Relaxed structures: GaGeSiO6

Biaxial strain was applied to GaGeSiO6 in the (010) plane. Positive strain is tensile. Indices refer to the conventional cell of the ordered crystal (P2). The atoms and the rest of the lattice relaxed, so that the only stress is the imposed one.

GaGeSiO6 (P2), -1.5% biaxial strain in the (010) plane, relaxed in LDA (VASP):
{"group": "P2", "cell": {"a": 5.161, "b": 6.052, "c": 5.207, "beta": 118.33}, "sites": [["Ga", "1c", 0.5, 0.5013, 0], ["Ge", "1b", 0, 0.8326, 0.5], ["O", "2e", 0.1831, 0.6754, 0.809], ["O", "2e", 0.2201, 0.0065, 0.4227], ["O", "2e", 0.4172, 0.3195, 0.2236], ["Si", "1d", 0.5, 0.1631, 0.5]]}

GaGeSiO6 (P2), -0.75% biaxial strain in the (010) plane, relaxed in LDA (VASP):
{"group": "P2", "cell": {"a": 5.2, "b": 5.989, "c": 5.247, "beta": 118.33}, "sites": [["Ga", "1c", 0.5, 0.5011, 0], ["Ge", "1b", 0, 0.8323, 0.5], ["O", "2e", 0.1833, 0.6748, 0.8077], ["O", "2e", 0.2217, 0.0063, 0.4254], ["O", "2e", 0.4172, 0.3205, 0.2244], ["Si", "1d", 0.5, 0.1637, 0.5]]}

GaGeSiO6 (P2), +0.75% biaxial strain in the (010) plane, relaxed in LDA (VASP):
{"group": "P2", "cell": {"a": 5.279, "b": 5.861, "c": 5.326, "beta": 118.33}, "sites": [["Ga", "1c", 0.5, 0.5008, 0], ["Ge", "1b", 0, 0.8316, 0.5], ["O", "2e", 0.1838, 0.6735, 0.8053], ["O", "2e", 0.2246, 0.0056, 0.43], ["O", "2e", 0.4177, 0.3224, 0.2261], ["Si", "1d", 0.5, 0.1646, 0.5]]}

GaGeSiO6 (P2), +1.5% biaxial strain in the (010) plane, relaxed in LDA (VASP):
{"group": "P2", "cell": {"a": 5.318, "b": 5.796, "c": 5.366, "beta": 118.33}, "sites": [["Ga", "1c", 0.5, 0.5008, 0], ["Ge", "1b", 0, 0.8313, 0.5], ["O", "2e", 0.184, 0.6729, 0.8041], ["O", "2e", 0.2258, 0.0052, 0.4317], ["O", "2e", 0.4183, 0.3233, 0.227], ["Si", "1d", 0.5, 0.1651, 0.5]]}

GaGeSiO6 (P2), +1.5% biaxial strain in the (010) plane, other dimensions held, relaxed in LDA (VASP):
{"group": "P2", "cell": {"a": 5.318, "b": 5.926, "c": 5.366, "beta": 118.33}, "sites": [["Ga", "1c", 0.5, 0.4996, 0], ["Ge", "1b", 0, 0.8338, 0.5], ["O", "2e", 0.1888, 0.6746, 0.801], ["O", "2e", 0.2253, 0.0058, 0.4307], ["O", "2e", 0.4234, 0.3209, 0.2286], ["Si", "1d", 0.5, 0.1639, 0.5]]}
